Relaxed structures: La2PtSe

In La2PtSe, one Se atom in 7 was replaced by S or Cl. All runs used one cell of 28 atoms, in which the atoms and the lattice relaxed.

La2PtSe (R-3m), relaxed in PBEsol:
{"group": "R-3m", "cell": {"a": 4.146, "c": 22.092}, "sites": [["La", "6c", 0, 0, 0.2562], ["Pt", "3a", 0, 0, 0], ["Se", "3b", 0, 0, 0.5]]}

La2PtSe (R-3m), relaxed in HSE06:
{"group": "R-3m", "cell": {"a": 4.208, "c": 22.331}, "sites": [["La", "6c", 0, 0, 0.2567], ["Pt", "3a", 0, 0, 0], ["Se", "3b", 0, 0, 0.5]]}

La2PtSe (R-3m), relaxed in HSEsol:
{"group": "R-3m", "cell": {"a": 4.161, "c": 22.144}, "sites": [["La", "6c", 0, 0, 0.2564], ["Pt", "3a", 0, 0, 0], ["Se", "3b", 0, 0, 0.5]]}

S substituting for Se in La2PtSe (R-3m), 1 in 7, relaxed in r2SCAN:
{"group": "R-3", "cell": {"a": 11.134, "c": 22.272}, "sites": [["La", "6c", 0, 0, 0.2567], ["La", "18f", 0.0467, 0.2343, 0.4112], ["La", "18f", 0.049, 0.2392, 0.9238], ["Pt", "3a", 0, 0, 0], ["Pt", "18f", 0.0457, 0.2376, 0.6667], ["S", "3b", 0, 0, 0.5], ["Se", "18f", 0.0482, 0.2384, 0.1665]]}

S substituting for Se in La2PtSe (R-3m), 1 in 7, relaxed in PBEsol:
{"group": "R-3", "cell": {"a": 10.947, "c": 22.021}, "sites": [["La", "6c", 0, 0, 0.2438], ["La", "18f", 0.0464, 0.8124, 0.912], ["La", "18f", 0.0491, 0.8098, 0.4231], ["Pt", "3b", 0, 0, 0.5], ["Pt", "18f", 0.0454, 0.8077, 0.1668], ["S", "3a", 0, 0, 0], ["Se", "18f", 0.0482, 0.8101, 0.6665]]}

S substituting for Se in La2PtSe (R-3m), 1 in 7, relaxed in HSE06:
{"group": "R-3", "cell": {"a": 11.112, "c": 22.255}, "sites": [["La", "6c", 0, 0, 0.2565], ["La", "18f", 0.0467, 0.2342, 0.4114], ["La", "18f", 0.0491, 0.2393, 0.9237], ["Pt", "3a", 0, 0, 0], ["Pt", "18f", 0.0456, 0.2375, 0.6667], ["S", "3b", 0, 0, 0.5], ["Se", "18f", 0.0482, 0.2384, 0.1665]]}

S substituting for Se in La2PtSe (R-3m), 1 in 7, relaxed in HSEsol:
{"group": "R-3", "cell": {"a": 10.988, "c": 22.071}, "sites": [["La", "6c", 0, 0, 0.2438], ["La", "18f", 0.0466, 0.8124, 0.9117], ["La", "18f", 0.0492, 0.8098, 0.4234], ["Pt", "3b", 0, 0, 0.5], ["Pt", "18f", 0.0455, 0.808, 0.1668], ["S", "3a", 0, 0, 0], ["Se", "18f", 0.0482, 0.8099, 0.6665]]}

Cl substituting for Se in La2PtSe (R-3m), 1 in 7, relaxed in r2SCAN:
{"group": "R-3", "cell": {"a": 11.153, "c": 22.391}, "sites": [["Cl", "3a", 0, 0, 0], ["La", "6c", 0, 0, 0.2428], ["La", "18f", 0.0472, 0.8092, 0.4234], ["La", "18f", 0.0483, 0.8057, 0.9078], ["Pt", "3b", 0, 0, 0.5], ["Pt", "18f", 0.0478, 0.81, 0.1662], ["Se", "18f", 0.0493, 0.8091, 0.6668]]}

Cl substituting for Se in La2PtSe (R-3m), 1 in 7, relaxed in PBEsol:
{"group": "R-3", "cell": {"a": 10.965, "c": 22.131}, "sites": [["Cl", "3a", 0, 0, 0], ["La", "6c", 0, 0, 0.2434], ["La", "18f", 0.0477, 0.8095, 0.4229], ["La", "18f", 0.0485, 0.8063, 0.9088], ["Pt", "3b", 0, 0, 0.5], ["Pt", "18f", 0.0477, 0.8099, 0.1662], ["Se", "18f", 0.0491, 0.8092, 0.6668]]}

Cl substituting for Se in La2PtSe (R-3m), 1 in 7, relaxed in HSE06:
{"group": "R-3", "cell": {"a": 11.135, "c": 22.389}, "sites": [["Cl", "3a", 0, 0, 0], ["La", "6c", 0, 0, 0.2428], ["La", "18f", 0.0472, 0.809, 0.4233], ["La", "18f", 0.0483, 0.8049, 0.9078], ["Pt", "3b", 0, 0, 0.5], ["Pt", "18f", 0.048, 0.8102, 0.1662], ["Se", "18f", 0.0492, 0.8092, 0.6669]]}

Cl substituting for Se in La2PtSe (R-3m), 1 in 7, relaxed in HSEsol:
{"group": "R-3", "cell": {"a": 11.012, "c": 22.173}, "sites": [["Cl", "3b", 0, 0, 0.5], ["La", "6c", 0, 0, 0.2568], ["La", "18f", 0.0475, 0.2382, 0.9231], ["La", "18f", 0.0482, 0.2426, 0.4083], ["Pt", "3a", 0, 0, 0], ["Pt", "18f", 0.0478, 0.2378, 0.6662], ["Se", "18f", 0.0492, 0.24, 0.1669]]}
